Relaxed structures: SrCaNb2O6

In SrCaNb2O6, every Nb atom was replaced by Zr, Sn or Ta. Each began in the structure of SrCaNb2O6, and the atoms and the lattice relaxed within its symmetry.

SrCaNb2O6 (P4/mmm), unstable to distortion according to a learned potential, relaxed in PBE:
{"group": "P4/mmm", "cell": {"a": 4.042, "c": 8.083}, "sites": [["Ca", "1a", 0, 0, 0], ["Nb", "2h", 0.5, 0.5, 0.2473], ["O", "1c", 0.5, 0.5, 0], ["O", "1d", 0.5, 0.5, 0.5], ["O", "4i", 0, 0.5, 0.246], ["Sr", "1b", 0, 0, 0.5]]}

SrCaZr2O6 (P4/mmm), unstable to distortion according to a learned potential, relaxed in PBE:
{"group": "P4/mmm", "cell": {"a": 4.154, "c": 8.307}, "sites": [["Ca", "1a", 0, 0, 0], ["O", "1c", 0.5, 0.5, 0], ["O", "1d", 0.5, 0.5, 0.5], ["O", "4i", 0, 0.5, 0.246], ["Sr", "1b", 0, 0, 0.5], ["Zr", "2h", 0.5, 0.5, 0.2478]]}

SrCaSn2O6 (P4/mmm), unstable to distortion according to a learned potential, relaxed in PBE:
{"group": "P4/mmm", "cell": {"a": 4.085, "c": 8.168}, "sites": [["Ca", "1a", 0, 0, 0], ["O", "1c", 0.5, 0.5, 0], ["O", "1d", 0.5, 0.5, 0.5], ["O", "4i", 0, 0.5, 0.2456], ["Sn", "2h", 0.5, 0.5, 0.248], ["Sr", "1b", 0, 0, 0.5]]}

SrCaTa2O6 (P4/mmm), unstable to distortion according to a learned potential, relaxed in PBE:
{"group": "P4/mmm", "cell": {"a": 4.042, "c": 8.083}, "sites": [["Ca", "1a", 0, 0, 0], ["O", "1c", 0.5, 0.5, 0], ["O", "1d", 0.5, 0.5, 0.5], ["O", "4i", 0, 0.5, 0.2465], ["Sr", "1b", 0, 0, 0.5], ["Ta", "2h", 0.5, 0.5, 0.2475]]}
